Relaxed structures: SrRu2As2

Films of SrRu2As2 with (100) faces were cut to different thicknesses. Each has the bulk's composition, and bare surfaces. Indices refer to the conventional cell of the ordered crystal (I4/mmm). The in-plane lattice was held at the bulk's, and all atoms relaxed.

The (100) surface of SrRu2As2 (I4/mmm), 4.2 Å film, relaxed in PBEsol:
10
Lattice="10.9767 0 0 0 4.165 0 0 0 15.0832" pbc="T T F"
As 1.943 2.082 6.139
As 9.034 2.082 6.139
Ru 2.906 0 6.669
Ru 8.071 0 6.669
Sr 5.488 2.082 7.091
Sr 0 0 7.992
Ru 2.582 2.082 8.414
Ru 8.394 2.082 8.414
As 3.546 0 8.944
As 7.431 0 8.944

The (100) surface of SrRu2As2 (I4/mmm), 4.2 Å film, relaxed in r2SCAN:
10
Lattice="11.4349 0 0 0 4.1677 0 0 0 15.0832" pbc="T T F"
As 2.344 2.084 6.019
As 9.091 2.084 6.019
Ru 3.235 0 6.71
Ru 8.2 0 6.71
Sr 0 0 7.405
Sr 5.717 2.084 7.679
Ru 2.482 2.084 8.373
Ru 8.953 2.084 8.373
As 3.373 0 9.065
As 8.062 0 9.065

The (100) surface of SrRu2As2 (I4/mmm), 6.2 Å film, relaxed in PBEsol:
15
Lattice="10.9767 0 0 0 4.165 0 0 0 17.1664" pbc="T T F"
As 1.642 2.082 6.449
Sr 5.488 2.082 6.419
As 9.334 2.082 6.449
Ru 2.728 0 6.653
Ru 8.248 0 6.653
Sr 0 0 8.583
As 4.056 0 8.583
As 6.921 0 8.583
Ru 2.79 2.082 8.583
Ru 8.186 2.082 8.583
Ru 2.728 0 10.514
Ru 8.248 0 10.514
As 1.642 2.082 10.717
Sr 5.488 2.082 10.747
As 9.334 2.082 10.717

The (100) surface of SrRu2As2 (I4/mmm), 6.2 Å film, relaxed in r2SCAN:
15
Lattice="11.4349 0 0 0 4.1677 0 0 0 17.1664" pbc="T T F"
Sr 5.717 2.084 6.425
As 1.817 2.084 6.455
As 9.617 2.084 6.455
Ru 2.929 0 6.63
Ru 8.506 0 6.63
Sr 0 0 8.583
As 4.226 0 8.583
As 7.209 0 8.583
Ru 2.953 2.084 8.583
Ru 8.482 2.084 8.583
Ru 2.929 0 10.537
Ru 8.506 0 10.537
As 1.817 2.084 10.711
Sr 5.717 2.084 10.741
As 9.617 2.084 10.711

The (100) surface of SrRu2As2 (I4/mmm), 8.3 Å film, relaxed in r2SCAN:
20
Lattice="11.4349 0 0 0 4.1677 0 0 0 19.2496" pbc="T T F"
As 1.959 2.084 6.386
As 9.476 2.084 6.386
Sr 5.717 2.084 6.502
Ru 3.074 0 6.637
Ru 8.361 0 6.637
Sr 0 0 8.147
Ru 2.945 2.084 8.596
Ru 8.49 2.084 8.596
As 4.189 0 8.723
As 7.246 0 8.723
As 1.529 2.084 10.527
As 9.906 2.084 10.527
Ru 2.773 0 10.654
Ru 8.662 0 10.654
Sr 5.717 2.084 11.103
Ru 2.644 2.084 12.612
Ru 8.791 2.084 12.612
Sr 0 0 12.748
As 3.758 0 12.864
As 7.677 0 12.864
